Relaxed structures: ScZrIn

In ScZrIn, one In atom in 12 was replaced by Zn, Sn or Pb. All runs used one cell of 36 atoms, in which the atoms and the lattice relaxed.

ScZrIn (P63/mmc), relaxed in r2SCAN+SOC:
{"group": "P6_3/mmc", "cell": {"a": 5.036, "c": 6.158}, "sites": [["In", "2d", "1/3", "2/3", 0.75], ["Sc", "2c", "1/3", "2/3", 0.25], ["Zr", "2a", 0, 0, 0]]}

ScZrIn (P63/mmc), relaxed in HSE06:
{"group": "P6_3/mmc", "cell": {"a": 5.027, "c": 6.187}, "sites": [["In", "2d", "1/3", "2/3", 0.75], ["Sc", "2c", "1/3", "2/3", 0.25], ["Zr", "2a", 0, 0, 0]]}

ScZrIn (P63/mmc), relaxed in HSEsol:
{"group": "P6_3/mmc", "cell": {"a": 4.981, "c": 6.121}, "sites": [["In", "2d", "1/3", "2/3", 0.75], ["Sc", "2c", "1/3", "2/3", 0.25], ["Zr", "2a", 0, 0, 0]]}

Zn substituting for In in ScZrIn (P63/mmc), 1 in 12, relaxed in r2SCAN (doubtful: the cells may differ in a second way, such as a distortion that only some of them made, so their differences needn't come from the stated change):
{"group": "P-62m", "cell": {"a": 8.693, "c": 12.314}, "sites": [["In", "1b", 0, 0, 0.5], ["In", "2c", "1/3", "2/3", 0], ["In", "2d", "1/3", "2/3", 0.5], ["In", "6i", 0, 0.3321, 0.2501], ["Sc", "2e", 0, 0, 0.2378], ["Sc", "3f", 0, 0.3148, 0], ["Sc", "3g", 0, 0.3349, 0.5], ["Sc", "4h", "1/3", "2/3", 0.2523], ["Zn", "1a", 0, 0, 0], ["Zr", "6i", 0, 0.6605, 0.1289], ["Zr", "6i", 0, 0.6692, 0.3704]]}

Zn substituting for In in ScZrIn (P63/mmc), 1 in 12, relaxed in PBEsol (doubtful: the cells may differ in a second way, such as a distortion that only some of them made, so their differences needn't come from the stated change):
{"group": "P-62m", "cell": {"a": 8.616, "c": 12.082}, "sites": [["In", "1b", 0, 0, 0.5], ["In", "2c", "1/3", "2/3", 0], ["In", "2d", "1/3", "2/3", 0.5], ["In", "6i", 0, 0.3324, 0.25], ["Sc", "2e", 0, 0, 0.2401], ["Sc", "3f", 0, 0.3172, 0], ["Sc", "3g", 0, 0.3345, 0.5], ["Sc", "4h", "1/3", "2/3", 0.2514], ["Zn", "1a", 0, 0, 0], ["Zr", "6i", 0, 0.6632, 0.1262], ["Zr", "6i", 0, 0.6678, 0.3728]]}

Zn substituting for In in ScZrIn (P63/mmc), 1 in 12, relaxed in HSE06 (doubtful: the cells may differ in a second way, such as a distortion that only some of them made, so their differences needn't come from the stated change):
{"group": "P-62m", "cell": {"a": 8.696, "c": 12.343}, "sites": [["In", "1b", 0, 0, 0.5], ["In", "2c", "1/3", "2/3", 0], ["In", "2d", "1/3", "2/3", 0.5], ["In", "6i", 0, 0.3327, 0.2501], ["Sc", "2e", 0, 0, 0.2398], ["Sc", "3f", 0, 0.3174, 0], ["Sc", "3g", 0, 0.3362, 0.5], ["Sc", "4h", "1/3", "2/3", 0.2521], ["Zn", "1a", 0, 0, 0], ["Zr", "6i", 0, 0.6633, 0.1337], ["Zr", "6i", 0, 0.671, 0.3655]]}

Zn substituting for In in ScZrIn (P63/mmc), 1 in 12, relaxed in HSEsol (doubtful: the cells may differ in a second way, such as a distortion that only some of them made, so their differences needn't come from the stated change):
{"group": "P-62m", "cell": {"a": 8.617, "c": 12.201}, "sites": [["In", "1b", 0, 0, 0.5], ["In", "2c", "1/3", "2/3", 0], ["In", "2d", "1/3", "2/3", 0.5], ["In", "6i", 0, 0.3329, 0.2501], ["Sc", "2e", 0, 0, 0.2407], ["Sc", "3f", 0, 0.318, 0], ["Sc", "3g", 0, 0.3362, 0.5], ["Sc", "4h", "1/3", "2/3", 0.2517], ["Zn", "1a", 0, 0, 0], ["Zr", "6i", 0, 0.6648, 0.1337], ["Zr", "6i", 0, 0.6702, 0.3655]]}

Sn substituting for In in ScZrIn (P63/mmc), 1 in 12, relaxed in r2SCAN (doubtful: the cells may differ in a second way, such as a distortion that only some of them made, so their differences needn't come from the stated change):
{"group": "P-62m", "cell": {"a": 8.721, "c": 12.294}, "sites": [["In", "1b", 0, 0, 0.5], ["In", "2c", "1/3", "2/3", 0], ["In", "2d", "1/3", "2/3", 0.5], ["In", "6i", 0, 0.3337, 0.2501], ["Sc", "2e", 0, 0, 0.2498], ["Sc", "3f", 0, 0.3348, 0], ["Sc", "3g", 0, 0.3331, 0.5], ["Sc", "4h", "1/3", "2/3", 0.2492], ["Sn", "1a", 0, 0, 0], ["Zr", "6i", 0, 0.6665, 0.38], ["Zr", "6i", 0, 0.6687, 0.1189]]}

Sn substituting for In in ScZrIn (P63/mmc), 1 in 12, relaxed in PBEsol (doubtful: the cells may differ in a second way, such as a distortion that only some of them made, so their differences needn't come from the stated change):
{"group": "P-62m", "cell": {"a": 8.64, "c": 12.097}, "sites": [["In", "1b", 0, 0, 0.5], ["In", "2c", "1/3", "2/3", 0], ["In", "2d", "1/3", "2/3", 0.5], ["In", "6i", 0, 0.3339, 0.25], ["Sc", "2e", 0, 0, 0.2498], ["Sc", "3f", 0, 0.3347, 0], ["Sc", "3g", 0, 0.3332, 0.5], ["Sc", "4h", "1/3", "2/3", 0.2492], ["Sn", "1a", 0, 0, 0], ["Zr", "6i", 0, 0.6666, 0.3778], ["Zr", "6i", 0, 0.6687, 0.121]]}

Sn substituting for In in ScZrIn (P63/mmc), 1 in 12, relaxed in HSE06 (doubtful: the cells may differ in a second way, such as a distortion that only some of them made, so their differences needn't come from the stated change):
{"group": "P-62m", "cell": {"a": 8.718, "c": 12.321}, "sites": [["In", "1b", 0, 0, 0.5], ["In", "2c", "1/3", "2/3", 0], ["In", "2d", "1/3", "2/3", 0.5], ["In", "6i", 0, 0.3336, 0.25], ["Sc", "2e", 0, 0, 0.2495], ["Sc", "3f", 0, 0.3348, 0], ["Sc", "3g", 0, 0.3332, 0.5], ["Sc", "4h", "1/3", "2/3", 0.2492], ["Sn", "1a", 0, 0, 0], ["Zr", "6i", 0, 0.6666, 0.3834], ["Zr", "6i", 0, 0.669, 0.1156]]}

Sn substituting for In in ScZrIn (P63/mmc), 1 in 12, relaxed in HSEsol (doubtful: the cells may differ in a second way, such as a distortion that only some of them made, so their differences needn't come from the stated change):
{"group": "P-62m", "cell": {"a": 8.64, "c": 12.196}, "sites": [["In", "1b", 0, 0, 0.5], ["In", "2c", "1/3", "2/3", 0], ["In", "2d", "1/3", "2/3", 0.5], ["In", "6i", 0, 0.3337, 0.25], ["Sc", "2e", 0, 0, 0.2497], ["Sc", "3f", 0, 0.3349, 0], ["Sc", "3g", 0, 0.3332, 0.5], ["Sc", "4h", "1/3", "2/3", 0.2493], ["Sn", "1a", 0, 0, 0], ["Zr", "6i", 0, 0.6666, 0.3836], ["Zr", "6i", 0, 0.669, 0.1154]]}

Pb substituting for In in ScZrIn (P63/mmc), 1 in 12, relaxed in r2SCAN (doubtful: the cells may differ in a second way, such as a distortion that only some of them made, so their differences needn't come from the stated change):
{"group": "P-62m", "cell": {"a": 8.734, "c": 12.306}, "sites": [["In", "1b", 0, 0, 0.5], ["In", "2c", "1/3", "2/3", 0], ["In", "2d", "1/3", "2/3", 0.5], ["In", "6i", 0, 0.333, 0.25], ["Pb", "1a", 0, 0, 0], ["Sc", "2e", 0, 0, 0.2507], ["Sc", "3f", 0, 0.3353, 0], ["Sc", "3g", 0, 0.3325, 0.5], ["Sc", "4h", "1/3", "2/3", 0.2499], ["Zr", "6i", 0, 0.6629, 0.1301], ["Zr", "6i", 0, 0.6673, 0.3699]]}

Pb substituting for In in ScZrIn (P63/mmc), 1 in 12, relaxed in PBEsol (doubtful: the cells may differ in a second way, such as a distortion that only some of them made, so their differences needn't come from the stated change):
{"group": "P-62m", "cell": {"a": 8.651, "c": 12.101}, "sites": [["In", "1b", 0, 0, 0.5], ["In", "2c", "1/3", "2/3", 0], ["In", "2d", "1/3", "2/3", 0.5], ["In", "6i", 0, 0.3332, 0.25], ["Pb", "1a", 0, 0, 0], ["Sc", "2e", 0, 0, 0.2512], ["Sc", "3f", 0, 0.3355, 0], ["Sc", "3g", 0, 0.3326, 0.5], ["Sc", "4h", "1/3", "2/3", 0.2497], ["Zr", "6i", 0, 0.6642, 0.1257], ["Zr", "6i", 0, 0.6668, 0.3741]]}

Pb substituting for In in ScZrIn (P63/mmc), 1 in 12, relaxed in r2SCAN+SOC (doubtful: the cells may differ in a second way, such as a distortion that only some of them made, so their differences needn't come from the stated change):
{"group": "P-62m", "cell": {"a": 8.731, "c": 12.299}, "sites": [["In", "1b", 0, 0, 0.5], ["In", "2c", "1/3", "2/3", 0], ["In", "2d", "1/3", "2/3", 0.5], ["In", "6i", 0, 0.333, 0.2499], ["Pb", "1a", 0, 0, 0], ["Sc", "2e", 0, 0, 0.2504], ["Sc", "3f", 0, 0.3348, 0], ["Sc", "3g", 0, 0.3326, 0.5], ["Sc", "4h", "1/3", "2/3", 0.2499], ["Zr", "6i", 0, 0.663, 0.1297], ["Zr", "6i", 0, 0.6673, 0.3702]]}

Pb substituting for In in ScZrIn (P63/mmc), 1 in 12, relaxed in HSE06 (doubtful: the cells may differ in a second way, such as a distortion that only some of them made, so their differences needn't come from the stated change):
{"group": "P-62m", "cell": {"a": 8.73, "c": 12.334}, "sites": [["In", "1b", 0, 0, 0.5], ["In", "2c", "1/3", "2/3", 0], ["In", "2d", "1/3", "2/3", 0.5], ["In", "6i", 0, 0.3331, 0.2498], ["Pb", "1a", 0, 0, 0], ["Sc", "2e", 0, 0, 0.2504], ["Sc", "3f", 0, 0.3361, 0], ["Sc", "3g", 0, 0.3325, 0.5], ["Sc", "4h", "1/3", "2/3", 0.2501], ["Zr", "6i", 0, 0.6624, 0.1337], ["Zr", "6i", 0, 0.6687, 0.3661]]}

Pb substituting for In in ScZrIn (P63/mmc), 1 in 12, relaxed in HSEsol (doubtful: the cells may differ in a second way, such as a distortion that only some of them made, so their differences needn't come from the stated change):
{"group": "P-62m", "cell": {"a": 8.652, "c": 12.198}, "sites": [["In", "1b", 0, 0, 0.5], ["In", "2c", "1/3", "2/3", 0], ["In", "2d", "1/3", "2/3", 0.5], ["In", "6i", 0, 0.3332, 0.2498], ["Pb", "1a", 0, 0, 0], ["Sc", "2e", 0, 0, 0.2504], ["Sc", "3f", 0, 0.3364, 0], ["Sc", "3g", 0, 0.3325, 0.5], ["Sc", "4h", "1/3", "2/3", 0.2501], ["Zr", "6i", 0, 0.6626, 0.1339], ["Zr", "6i", 0, 0.6687, 0.3657]]}
